Computed properties of MgSc2SiO6 (I4/m)

This crystal was derived from MgLa2SiO6 (I4/m; itself made from LaAlO3 by substitution) by replacing La by Sc.

Method
We optimised the atoms and lattice with plane-wave HSE06 in VASP, keeping the symmetry. We then ran TASK (GPAW) on the result. For comparison we relaxed it with r2SCAN (VASP) and the machine-learned potential MACE-MPA-0.

Computing times, on virtual CPUs of a shared AMD EPYC server
Method | k-points | One run
HSE06 (VASP) | 3×3×3 | not given
r2SCAN (VASP) | 7×7×7 | not given
TASK (GPAW) | 7×7×7 | 11 min on 2 CPUs
HSE06+BSE (VASP) | 6×6×6 | not given
MACE-MPA-0 | n/a | under 1 s on 1 CPU
One run is the wall time to compute the 10-atom cell from scratch, at fixed geometry with those k-points, plus any analysis of its bands, orbitals and charges, which differs between methods. Semilocal runs correct the energies, forces and stresses of HSE06 (VASP) for a coarse k-mesh, and a single run's time leaves them out. The time of a method with +BSE in its name includes its semilocal bands and screening, but not the run whose gap it borrows.

A machine-learned potential finds that this structure, once disturbed, distorts and gains at least 191 meV per atom. TASK is a meta-GGA for band gaps, whose exchange depends strongly on the kinetic energy density, with LDA correlation. The HSE06 k-mesh is coarse, which can put its gap about 0.05 eV off.

Properties
Band gap (eV): HSE06 gives 4.50, r2SCAN gives 3.19, TASK gives 3.76
Formation energy (eV/atom): HSE06 gives −3.087, r2SCAN gives −3.231, MACE-MPA-0 gives −3.041
Volume per atom (Å³): HSE06 gives 9.44, r2SCAN gives 9.47, MACE-MPA-0 gives 9.77
Harmonic-mean electron mass (m_e): r2SCAN gives 1.217
Highest TO phonon at Γ (cm⁻¹): MACE-MPA-0 gives 907

In HSE06 the gap is indirect; the conduction edge is mainly Sc d. Excitons were added by the Bethe-Salpeter equation (HSE06+BSE, in VASP), on PBEsol bands moved rigidly to the gap of HSE06. In tests, such excitons' binding energies lay up to 35% above those of published calculations. The ions are held still. In a polar crystal their screening weakens the real binding, at times severalfold if it is well under 1 eV. The equation's k-mesh and limited bands can put its refractive index 5% off, or 10% near the absorption edge. HSE06's gap is often 1 to 3 eV too narrow in a wide-gap crystal, and about 1 eV in a thin film, which puts the excitons too low by as much, and an index up to 15% too high. In HSE06+BSE, the lowest direct exciton's binding energy is 0.46 eV and the mean refractive index at 589 nm is 2.24. The binding energy counts from the smallest direct gap, and that exciton is dark or weak.

Stability
At 0 K, PBEsol in the program VASP finds it unstable, with imaginary vibration at the zone centre (down to 279i cm⁻¹).

Structure
data_MgSc2SiO6
_symmetry_space_group_name_H-M 'I4/m'
_symmetry_Int_Tables_number 87
_cell_length_a 5.134
_cell_length_b 5.134
_cell_length_c 7.164
_cell_angle_alpha 90
_cell_angle_beta 90
_cell_angle_gamma 90
loop_
_atom_site_label
_atom_site_fract_x
_atom_site_fract_y
_atom_site_fract_z
O1 0.154 0.312 0
O2 0 0 0.2375
Mg1 0 0 0.5
Si1 0 0 0
Sc1 0 0.5 0.25

Mg has 6 O at 1.88 to 2.02 Å; Sc has 4 O at 2.18 Å; Si has 6 O at 1.70 to 1.79 Å.